Relaxed structures: LiYI4

The Li and Y atoms of LiYI4 were arranged in different patterns on the sites that they share. All patterns used one cell of 24 atoms with 8 of these sites, and the atoms and the lattice relaxed.

LiYI4 (P2/m), relaxed in r2SCAN+D3(BJ) (VASP):
{"group": "P2/m", "cell": {"a": 7.371, "b": 4.311, "c": 7.385, "beta": 108.69}, "sites": [["I", "2m", 0.2563, 0, 0.7461], ["I", "2n", 0.2367, 0.5, 0.2402], ["Li", "1a", 0, 0, 0], ["Y", "1f", 0, 0.5, 0.5]]}

LiYI4 (P2/m), relaxed in rev-vdW-DF2 (VASP):
{"group": "P2/m", "cell": {"a": 7.328, "b": 4.298, "c": 7.362, "beta": 108.81}, "sites": [["I", "2m", 0.2594, 0, 0.7471], ["I", "2n", 0.2396, 0.5, 0.2411], ["Li", "1a", 0, 0, 0], ["Y", "1f", 0, 0.5, 0.5]]}

LiYI4 (P-1), relaxed in rev-vdW-DF2 (VASP):
{"group": "P-1", "cell": {"a": 8.535, "b": 9.527, "c": 12.058, "alpha": 90.07, "beta": 90.15, "gamma": 116.43}, "sites": [["I", "2i", 0.0604, 0.8764, 0.372], ["I", "2i", 0.0663, 0.8801, 0.8764], ["I", "2i", 0.1824, 0.6192, 0.1225], ["I", "2i", 0.1908, 0.6227, 0.6276], ["I", "2i", 0.3074, 0.3723, 0.3784], ["I", "2i", 0.3115, 0.3706, 0.8734], ["I", "2i", 0.4405, 0.1304, 0.1278], ["I", "2i", 0.4429, 0.1274, 0.6224], ["Li", "2i", 0.1887, 0.6242, 0.8784], ["Li", "2i", 0.4531, 0.1261, 0.3714], ["Y", "2i", 0.0812, 0.8756, 0.6228], ["Y", "2i", 0.3109, 0.3746, 0.1273]]}

LiYI4 (P-1), relaxed in HSE06+D3 (VASP):
{"group": "P-1", "cell": {"a": 8.611, "b": 9.749, "c": 12.225, "alpha": 88.84, "beta": 89.9, "gamma": 64.02}, "sites": [["I", "2i", 0.0601, 0.6267, 0.6273], ["I", "2i", 0.0611, 0.6175, 0.1241], ["I", "2i", 0.1794, 0.8894, 0.3815], ["I", "2i", 0.1926, 0.8695, 0.8707], ["I", "2i", 0.3022, 0.1332, 0.1254], ["I", "2i", 0.3171, 0.1239, 0.6231], ["I", "2i", 0.4365, 0.3822, 0.8802], ["I", "2i", 0.4454, 0.3597, 0.3675], ["Li", "2i", 0.1868, 0.8777, 0.6237], ["Li", "2i", 0.4587, 0.3718, 0.1269], ["Y", "2i", 0.0792, 0.6247, 0.8771], ["Y", "2i", 0.3114, 0.1252, 0.3729]]}

LiYI4 (C2/m), relaxed in rev-vdW-DF2 (VASP):
{"group": "C2/m", "cell": {"a": 17.246, "b": 8.564, "c": 12.012, "beta": 90.8}, "sites": [["I", "4i", 0.123, 0, 0.4917], ["I", "4i", 0.1249, 0.5, 0.0084], ["I", "4i", 0.1254, 0, 0.0026], ["I", "4i", 0.1368, 0.5, 0.4895], ["I", "8j", 0.001, 0.2484, 0.7501], ["I", "8j", 0.2461, 0.254, 0.7615], ["Li", "4f", 0.25, 0.25, 0.5], ["Li", "4i", 0.1382, 0.5, 0.7107], ["Y", "4g", 0, 0.2559, 0], ["Y", "4i", 0.132, 0, 0.7311]]}

LiYI4 (C2/m), relaxed in HSE06+D3 (VASP):
{"group": "C2/m", "cell": {"a": 17.778, "b": 8.642, "c": 12.276, "beta": 90.07}, "sites": [["I", "4i", 0.1197, 0.5, 0.4886], ["I", "4i", 0.1209, 0, 0.4997], ["I", "4i", 0.1245, 0, 0.0001], ["I", "4i", 0.143, 0.5, 0.0052], ["I", "8j", 0.0047, 0.2449, 0.7437], ["I", "8j", 0.2431, 0.2497, 0.7374], ["Li", "4e", 0.25, 0.25, 0], ["Li", "4i", 0.1506, 0.5, 0.792], ["Y", "4h", 0, 0.2561, 0.5], ["Y", "4i", 0.1315, 0, 0.7663]]}

LiYI4 (P21/m), relaxed in r2SCAN+D3(BJ) (VASP):
{"group": "P2_1/m", "cell": {"a": 8.82, "b": 4.36, "c": 11.794, "beta": 91.26}, "sites": [["I", "2e", 0.1107, 0.25, 0.6399], ["I", "2e", 0.1361, 0.25, 0.1091], ["I", "2e", 0.3687, 0.75, 0.3847], ["I", "2e", 0.3822, 0.75, 0.8715], ["Li", "2e", 0.0714, 0.25, 0.4086], ["Y", "2e", 0.3684, 0.75, 0.1456]]}

LiYI4 (P21/m), relaxed in rev-vdW-DF2 (VASP):
{"group": "P2_1/m", "cell": {"a": 8.799, "b": 4.345, "c": 11.682, "beta": 91.25}, "sites": [["I", "2e", 0.1105, 0.25, 0.6429], ["I", "2e", 0.1353, 0.25, 0.1076], ["I", "2e", 0.3673, 0.75, 0.3874], ["I", "2e", 0.3811, 0.75, 0.8695], ["Li", "2e", 0.076, 0.25, 0.4075], ["Y", "2e", 0.3686, 0.75, 0.1455]]}
